Cubic YPdCu2 from first principles

This crystal was modelled from PdCu (Pm-3m) by replacing 50% of the Pd by Y in an ordered pattern.

How was it computed?
VASP relaxed the cell in r2SCAN, with PBE PAW potentials (Cu, Y_sv, Pd), a 500 eV cutoff, Gaussian smearing of 0.1 eV. A copy was also relaxed with PBEsol (VASP), the machine-learned potential PET-OMAD-S and SCAN+rVV10 (VASP).

Computing times, on virtual CPUs of a shared Intel Xeon server
Method | k-points | One run
r2SCAN (VASP) | 13×13×13 | 4.3 min on 2 CPUs
PBEsol (VASP) | 13×13×13 | 74 s on 1 CPU
SCAN+rVV10 (VASP) | 13×13×13 | 3.7 min on 4 CPUs
PET-OMAD-S | n/a | under 1 s on 1 CPU
One run is the wall time to compute the 4-atom cell from scratch, at fixed geometry with those k-points, plus any analysis of its bands, orbitals and charges, which differs between methods.

A machine-learned potential finds that this structure, once disturbed, distorts and gains at least 99 meV per atom. SCAN+rVV10 is the meta-GGA SCAN with nonlocal correlation for dispersion forces. The density of states is a broadened average over interpolated bands, and can be 20% or more from the value at the Fermi level itself.

Where are the atoms?
The crystal is cubic (Fm-3m). Its primitive cell in POSCAR format:
YPdCu2
1.0
3.2035 0 3.2035
0 3.2035 3.2035
-3.2035 0 3.2035
Cu Y Pd
2 1 1
Direct
0.25 0.5 0.75
0.75 0.5 0.25
0 0 0
0.5 0 0.5

What is known of its stability?
At 0 K, PBEsol finds it unstable against strain.

What does the calculation predict?
Formation energy (eV/atom): r2SCAN gives −0.317, PBEsol gives −0.308, SCAN+rVV10 gives −0.334
Volume per atom (Å³): r2SCAN gives 16.44, PBEsol gives 16.02, PET-OMAD-S gives 15.99, SCAN+rVV10 gives 16.08
Density of states within 0.4 eV of E_F (states/eV per atom): r2SCAN gives 0.50, PBEsol gives 0.53, SCAN+rVV10 gives 0.50

It has no band gap in r2SCAN.